Relaxed structures: Ag2Nb2N3F3

The amount of Co in Ag2Nb2N3F3 was varied, by putting it in place of one Ag atom (next to 3 F and 2 N) in cells of 40 and 20 atoms. In each cell the atoms and the lattice relaxed.

Co substituting for Ag (next to 3 F and 2 N) in Ag2Nb2N3F3 (C2), 12.5% Co, spin-polarized, relaxed in PBEsol:
40
Lattice="-3.3353 5.4984 4.8185 3.3353 5.4984 -4.8185 -6.34 -5.4984 -4.5994" pbc="T T T"
Nb -1.728 1.372 -8.167
F -3.711 -0.092 -4.679
Ag -1.478 1.294 -4.672
F -4.085 2.602 -4.747
N -1.468 3.468 -4.737
F 0.707 5.406 -4.739
Ag -6.316 -1.468 -4.553
N -6.345 0.714 -4.588
F -3.719 5.226 -4.498
Nb -5.07 1.424 -3.356
Nb -0.289 4.16 -3.409
N -1.275 0.073 -2.703
N -1.448 5.455 -2.655
N -6.08 -2.753 -2.569
N -6.105 2.801 -2.624
F 1.668 4.707 -2.409
Ag 1.668 7.104 -2.409
Ag -3.17 -1.05 -2.3
F -3.17 2.317 -2.3
Co -3.17 4.602 -2.3
F -3.17 7.516 -2.3
N -0.235 2.801 -1.975
N -0.26 8.244 -2.03
N -5.065 0.073 -1.897
N -4.892 5.455 -1.944
Nb -1.277 6.871 -1.251
Nb -6.067 -1.364 -1.161
Nb -1.27 1.424 -1.244
Nb -6.052 4.16 -1.19
F -2.622 5.226 -0.101
N 0.005 0.714 -0.011
Ag -0.024 9.529 -0.047
Ag -4.862 1.294 0.072
F -7.416 2.551 0.114
F -2.255 2.602 0.147
N -4.872 3.468 0.137
F -2.26 8.049 0.105
Nb -3.609 4.135 1.381
F -1.668 4.715 2.409
Ag -1.668 7.142 2.409

Co substituting for Ag (next to 3 F and 2 N) in Ag2Nb2N3F3 (C2), 25% Co, spin-polarized, relaxed in PBEsol:
20
Lattice="0 -5.5616 0 -4.9173 2.7808 0.1082 -3.0535 0 -9.3024" pbc="T T T"
F -5.302 -3.152 -9.053
Nb -6.735 -1.312 -7.966
N -2.856 -2.673 -7.35
Co -4.749 -2.824 -6.923
F -4.749 -0.715 -6.923
N -6.642 -2.673 -6.495
Nb -2.763 -1.312 -5.879
F -4.195 -3.152 -4.792
N -1.565 -2.099 -4.65
Ag -1.552 -4.294 -4.589
F -3.881 -0.289 -4.502
Nb -5.188 1.35 -3.31
N -1.257 -0.014 -2.673
F -3.222 -3.651 -2.271
Ag -3.222 -1.214 -2.271
N -5.187 -0.014 -1.87
Nb -1.256 -4.211 -1.233
F -2.563 -0.289 -0.041
Ag -4.892 1.268 0.047
N -4.879 -2.099 0.107
